Relaxed structures: CaSi2

One point defect at a time was put into CaSi2: Si vacancy; Ca vacancy. The perfect cell has 48 atoms. Its lattice was held, and the atoms relaxed.

A neutral Si vacancy in CaSi2 (R-3m), 48-atom cell, relaxed in r2SCAN (VASP):
{"group": "R3m", "cell": {"a": 15.347, "c": 15.843}, "sites": [["Ca", "3a", 0, 0, 0.991], ["Ca", "9b", 0.0001, 0.5001, 0.0007], ["Ca", "9b", 0.0859, 0.1718, 0.6685], ["Ca", "9b", 0.1666, 0.0833, 0.3331], ["Ca", "18c", 0.0017, 0.2505, 0.9994], ["Si", "3a", 0, 0, 0.1954], ["Si", "9b", 0.0834, 0.1668, 0.4712], ["Si", "9b", 0.084, 0.168, 0.8627], ["Si", "9b", 0.1656, 0.0828, 0.5319], ["Si", "9b", 0.1665, 0.0832, 0.1356], ["Si", "9b", 0.1671, 0.3343, 0.1376], ["Si", "9b", 0.1673, 0.3345, 0.5296], ["Si", "18c", 0.0009, 0.2503, 0.1963], ["Si", "18c", 0.0016, 0.2506, 0.804]]}

A neutral Si vacancy in CaSi2 (R-3m), 48-atom cell, relaxed in PBEsol (Quantum ESPRESSO):
{"group": "R3m", "cell": {"a": 15.234, "c": 15.661}, "sites": [["Ca", "3a", 0, 0, 0.9959], ["Ca", "9b", 0, 0.5, 0.0004], ["Ca", "9b", 0.0854, 0.1708, 0.6674], ["Ca", "9b", 0.1667, 0.0834, 0.3333], ["Ca", "18c", 0.0011, 0.25, 0.9995], ["Si", "3a", 0, 0, 0.1972], ["Si", "9b", 0.0818, 0.1635, 0.8633], ["Si", "9b", 0.0835, 0.167, 0.4698], ["Si", "9b", 0.1657, 0.0829, 0.5323], ["Si", "9b", 0.1668, 0.0834, 0.1353], ["Si", "9b", 0.167, 0.3341, 0.1363], ["Si", "9b", 0.1673, 0.3346, 0.5303], ["Si", "18c", 0.0003, 0.2503, 0.1975], ["Si", "18c", 0.0015, 0.2495, 0.8029]]}

A neutral Ca vacancy in CaSi2 (R-3m), 48-atom cell, relaxed in r2SCAN (VASP):
{"group": "R-3m", "cell": {"a": 15.347, "c": 15.843}, "sites": [["Ca", "9e", 0, 0.5, 0], ["Ca", "18f", 0, 0.2435, 0], ["Ca", "18h", 0.0835, 0.167, 0.6672], ["Si", "6c", 0, 0, 0.1933], ["Si", "18h", 0.0008, 0.5004, 0.8045], ["Si", "18h", 0.0834, 0.1668, 0.4705], ["Si", "18h", 0.0837, 0.1673, 0.8624], ["Si", "36i", 0.0005, 0.251, 0.8024]]}

A neutral Ca vacancy in CaSi2 (R-3m), 48-atom cell, relaxed in PBEsol (Quantum ESPRESSO):
{"group": "R-3m", "cell": {"a": 15.234, "c": 15.661}, "sites": [["Ca", "9e", 0, 0.5, 0], ["Ca", "18f", 0, 0.2441, 0], ["Ca", "18h", 0.0836, 0.1671, 0.6671], ["Si", "6c", 0, 0, 0.1942], ["Si", "18h", 0.0008, 0.5004, 0.8037], ["Si", "18h", 0.0834, 0.1667, 0.4695], ["Si", "18h", 0.0837, 0.1674, 0.8633], ["Si", "36i", 0.0005, 0.251, 0.8014]]}
